Trigonal Pd3HfSe5 from first principles

Pd3HfSe5 was built from Pt3TeSe5 (R3; itself made from PtSe2 by substitution) by replacing Pt by Pd, then replacing Te by Hf.

The geometry is from PBEsol (our DFT code, 420 eV cutoff) under symmetry constraints. Values from the machine-learned potential MACE-MPA-0, r2SCAN (our DFT code) and the hybrid HSE06 (our DFT code) follow a separate relaxation.

Computing times, on virtual CPUs of a shared Intel Xeon server
Method | k-points | One run
PBEsol (our DFT code) | 6×6×6 | 3.3 min on 1 CPU
r2SCAN (our DFT code) | 6×6×6 | 3.7 min on 1 CPU
HSE06 (our DFT code) | 6×6×6 | 2.7 min on 16 CPUs
HSE06 (VASP) | 6×6×6 | not given
MACE-MPA-0 | n/a | under 1 s on 1 CPU
One run is the wall time to compute the 9-atom cell from scratch, at fixed geometry with those k-points, plus any analysis of its bands, orbitals and charges, which differs between methods. HSE06 (VASP) takes its exact exchange from every second k-point along each axis.

HSE06 tends to make a metal's bands too wide and its moments too large, so a GGA is often nearer to measurement. The density of states is a broadened average over interpolated bands, and can be 20% or more from the value at the Fermi level itself.

{"space_group": "R3 (No. 146, hexagonal axes)", "abc_angstrom": [6.58, 6.58, 13.635], "angles": [90, 90, 120], "sites": [["Se", "9b", 0.3519, 0.0156, 0.2326], ["Se", "3a", 0, 0, 0.4211], ["Se", "3a", 0, 0, 0.7497], ["Hf", "3a", 0, 0, 0.1383], ["Pd", "9b", 0.3333, 0.3233, 0.331]]}

At 0 K, PBEsol finds no imaginary vibration at the zone centre.

Property | PBEsol | MACE-MPA-0 | r2SCAN | HSE06
Formation energy (eV/atom) | −0.433 | −0.376 | −0.442 | −0.480
Volume per atom (Å³) | 18.94 | 20.33 | 19.86 | 19.58
Bulk modulus (GPa) | 99 | 71 | 84 | n/a
Density of states at E_F (states/eV per atom) | 0.27 | n/a | 0.26 | n/a
Shear modulus (GPa) | 35 | 18 | 30 | n/a
Debye temperature from elasticity (K) | 252 | 185 | 234 | n/a
Highest phonon at Γ (cm⁻¹) | 224 | 186 | 219 | n/a

It has no band gap in PBEsol, and the states at the Fermi level are mainly Se p and Pd d.